Relaxed structures: BeZnO2

The amount of In in BeZnO2 was varied, by putting it in place of one Zn atom (site 2 of 3) in cells of 36 and 24 atoms. In each cell the atoms and the lattice relaxed.

In substituting for Zn (site 2 of 3) in BeZnO2 (P3m1), 11.1% In, spin-polarized, relaxed in PBE (Quantum ESPRESSO):
{"group": "P31m", "cell": {"a": 5.17, "c": 15.204}, "sites": [["Be", "1a", 0, 0, 0.6963], ["Be", "1a", 0, 0, 0.9769], ["Be", "2b", "1/3", "2/3", 0.6973], ["Be", "2b", "1/3", "2/3", 0.9765], ["Be", "3c", 0, 0.3332, 0.837], ["In", "1a", 0, 0, 0.3421], ["O", "1a", 0, 0, 0.083], ["O", "1a", 0, 0, 0.4814], ["O", "1a", 0, 0, 0.8023], ["O", "2b", "1/3", "2/3", 0.0822], ["O", "2b", "1/3", "2/3", 0.4664], ["O", "2b", "1/3", "2/3", 0.8032], ["O", "3c", 0, 0.3327, 0.9429], ["O", "3c", 0, 0.3358, 0.6632], ["O", "3c", 0, 0.3439, 0.2704], ["Zn", "2b", "1/3", "2/3", 0.3363], ["Zn", "3c", 0, 0.3345, 0.1405], ["Zn", "3c", 0, 0.3462, 0.5323]]}

In substituting for Zn (site 2 of 3) in BeZnO2 (P3m1), 16.7% In, relaxed in PBE (Quantum ESPRESSO):
24
Lattice="1.4965 -2.5921 0 -2.9931 0 0 0 0 -30.5812" pbc="T T T"
O -1.497 -0.864 -29.158
Zn 0 -1.728 -28.283
O 0 -1.728 -26.323
Zn -1.497 -0.864 -25.44
O -1.497 -0.864 -23.478
Zn 0 -1.728 -22.589
O 0 -1.728 -20.603
Be -1.497 -0.864 -20.093
O -1.497 -0.864 -18.483
Be 0 -1.728 -17.968
O 0 -1.728 -16.36
Be -1.497 -0.864 -15.85
O -1.497 -0.864 -14.243
Zn 0 -1.728 -13.365
O 0 -1.728 -11.402
In -1.497 -0.864 -10.094
O -1.497 -0.864 -7.832
Zn 0 -1.728 -6.935
O 0 -1.728 -4.945
Be -1.497 -0.864 -4.432
O -1.497 -0.864 -2.822
Be 0 -1.728 -2.305
O 0 -1.728 -0.697
Be -1.497 -0.864 -0.185
